Relaxed structures: SrTiO3

Superlattices of SrTiO3 and SrSnO3 were built with (111) interfaces. Each has n planes of Ti and then n of Sn, and n was varied. Each stands free: its atoms and lattice relaxed, so the two kinds of layer share one in-plane lattice. The two pure crystals are given unstrained, in the same structure.

Sr2TiSnO6 (Fm-3m), 1 + 1 superlattice, unstable to distortion according to a learned potential, relaxed in PBE (Quantum ESPRESSO):
{"group": "Fm-3m", "cell": {"a": 8.047}, "sites": [["O", "24e", 0, 0, 0.256], ["Sn", "4a", 0, 0, 0], ["Sr", "8c", 0.25, 0.25, 0.25], ["Ti", "4b", 0, 0, 0.5]]}

Sr2TiSnO6 (R-3m), 2 + 2 superlattice, unstable to distortion according to a learned potential, relaxed in PBE (Quantum ESPRESSO):
{"group": "R-3m", "cell": {"a": 5.686, "c": 27.921}, "sites": [["O", "9d", 0, 0.5, 0.5], ["O", "9e", 0, 0.5, 0], ["O", "18h", 0.0077, 0.5039, 0.2526], ["Sn", "6c", 0, 0, 0.1234], ["Sr", "3a", 0, 0, 0], ["Sr", "3b", 0, 0, 0.5], ["Sr", "6c", 0, 0, 0.2527], ["Ti", "6c", 0, 0, 0.3737]]}
